Relaxed structures: LiFePb2O6

Films of LiFePb2O6 were cut with (001) or (010) faces. Each has the bulk's composition, and bare surfaces. Indices refer to the conventional cell of the ordered crystal (C2/c). The in-plane lattice was held at the bulk's, and all atoms relaxed.

LiFePb2O6 (C2/c), spin-polarized, not the ground state, relaxed in PBEsol:
{"group": "C2/c", "cell": {"a": 11.713, "b": 7.945, "c": 6.144, "beta": 111.94}, "sites": [["Fe", "4e", 0, 0.4362, 0.75], ["Li", "4e", 0, 0.1925, 0.25], ["O", "8f", 0.0613, 0.3721, 0.1061], ["O", "8f", 0.1489, 0.0755, 0.4264], ["O", "8f", 0.1669, 0.3446, 0.8022], ["Pb", "8f", 0.2445, 0.0963, 0.7922]]}

The (001) surface of LiFePb2O6 (C2/c), 8.5 Å film, spin-polarized, not the ground state, relaxed in r2SCAN:
30
Lattice="7.0522 0.0384 0 -2.5721 6.5665 0 0 0 20.7089" pbc="T T F"
O 3.045 3.596 6.754
O 4.95 0.78 7.094
O 0.077 3.288 7.12
Pb 0.34 6.167 7.223
Li 3.377 5.651 7.453
Pb 4.962 2.783 7.607
Fe 1.692 3.209 7.845
O 2.235 1.553 8.059
O 5.003 4.925 8.269
O 1.909 4.932 8.557
O 1.047 2.956 9.61
O 0.159 6.182 9.703
O 4.56 2.465 9.762
Pb 2.602 1.658 10.34
Li -0.621 2.129 10.354
Fe 1.251 4.89 10.354
Pb 4.801 4.988 10.369
O 0.347 0.501 10.947
O 2.856 4.353 11.006
O -0.47 3.985 11.099
O 1.047 5.517 12.152
O 2.469 1.823 12.44
O 4.839 4.609 12.649
Fe -0.474 4.678 12.864
Pb 0.494 0.992 13.102
Li 3.744 0.58 13.256
Pb 2.774 4.516 13.486
O 5.689 0.278 13.615
O 0.197 3.207 13.589
O -0.614 6.078 13.955

The (001) surface of LiFePb2O6 (C2/c), 8.5 Å film, spin-polarized, not the ground state, relaxed in PBEsol:
30
Lattice="7.0764 0 0 -2.6167 6.5748 0 0 0 20.7089" pbc="T T F"
O 3.056 3.612 6.779
O 0.232 3.376 7.023
O 4.939 0.726 7.098
Pb 0.274 6.079 7.325
Li 3.391 5.607 7.416
Pb 4.962 2.73 7.579
Fe 1.703 3.197 7.836
O 2.176 1.545 8.009
O 5.115 4.872 8.145
O 1.951 4.909 8.574
O 0.945 2.983 9.517
O 4.553 2.511 9.744
O 0.094 6.1 9.696
Pb 4.825 4.866 10.32
Pb 2.504 1.641 10.389
Li -0.662 2.092 10.354
Fe 1.22 4.865 10.354
O 0.416 0.517 10.965
O 2.783 4.276 11.013
O -0.427 3.914 11.192
O 0.99 5.56 12.135
O 2.402 1.912 12.564
O 4.858 4.526 12.7
Fe -0.51 4.698 12.873
Pb 0.469 0.978 13.13
Li 3.723 0.582 13.293
Pb 2.697 4.435 13.384
O 5.691 0.216 13.611
O 0.201 3.397 13.686
O -0.623 6.108 13.93

The (010) surface of LiFePb2O6 (C2/c), 7.9 Å film, spin-polarized, not the ground state, relaxed in r2SCAN:
40
Lattice="10.9412 -0.0319 0 -0.9981 6.0633 0 0 0 20.0311" pbc="T T F"
Li 5.221 1.5 6.946
O 10.469 0.237 7.059
O -0.027 2.763 7.059
O 8.563 3.964 7.052
O 0.881 5.099 7.052
Pb 2.275 3.302 7.279
Pb 7.169 5.761 7.279
O 3.527 1.5 7.408
O 6.915 1.5 7.408
Fe -0.749 4.547 7.482
Fe -0.25 1.516 8.388
O 6.38 4.345 8.74
O 3.064 4.718 8.74
Pb 2.678 0.213 8.889
Pb 7.764 2.787 8.889
O 8.902 0.779 9.145
O 1.54 2.221 9.145
O 9.867 3.14 9.196
O -0.423 5.923 9.196
Li 4.722 4.532 9.564
Li -0.749 4.547 10.467
O 4.397 3.156 10.835
O 5.047 5.907 10.835
O 3.432 0.795 10.886
O 7.011 2.205 10.886
Pb 8.149 0.197 11.142
Pb 2.294 2.803 11.142
O 0.909 4.361 11.291
O 8.535 4.702 11.291
Fe 5.221 1.5 11.643
Fe 4.722 4.532 12.549
O 1.444 1.515 12.623
O 8.998 1.484 12.623
Pb 7.745 3.286 12.752
Pb 1.699 5.777 12.752
O 4.998 0.253 12.972
O 5.444 2.747 12.972
O 3.092 3.98 12.979
O 6.352 5.083 12.979
Li -0.25 1.516 13.085

The (010) surface of LiFePb2O6 (C2/c), 7.9 Å film, spin-polarized, not the ground state, relaxed in PBEsol:
40
Lattice="11.0071 -0.0001 0 -0.9865 6.0641 0 0 0 20.0311" pbc="T T F"
O 8.655 4.003 7.034
O 0.873 5.093 7.034
O 10.562 0.272 7.083
Li 5.257 1.516 7.092
O -0.048 2.76 7.083
Pb 2.247 3.304 7.31
Pb 7.281 5.792 7.31
O 3.512 1.536 7.377
O 7.001 1.496 7.377
Fe -0.74 4.548 7.489
Fe -0.247 1.516 8.4
O 6.41 4.347 8.68
O 3.117 4.749 8.68
Pb 2.685 0.23 8.862
Pb 7.829 2.802 8.862
O 8.995 0.804 9.167
O 1.518 2.228 9.167
O 9.934 3.171 9.205
O -0.406 5.925 9.205
Li 4.764 4.548 9.547
Li -0.74 4.548 10.484
O 4.43 3.171 10.826
O 5.097 5.925 10.826
O 3.492 0.804 10.864
O 7.022 2.228 10.864
Pb 8.188 0.23 11.169
Pb 2.325 2.802 11.169
O 0.907 4.347 11.351
O 8.621 4.749 11.351
Fe 5.257 1.516 11.631
Fe 4.764 4.548 12.542
O 1.498 1.496 12.654
O 9.016 1.536 12.654
Pb 7.75 3.304 12.721
Pb 1.777 5.792 12.721
O 5.058 0.272 12.948
Li -0.247 1.516 12.94
O 5.456 2.76 12.948
O 3.151 4.003 12.997
O 6.376 5.093 12.997
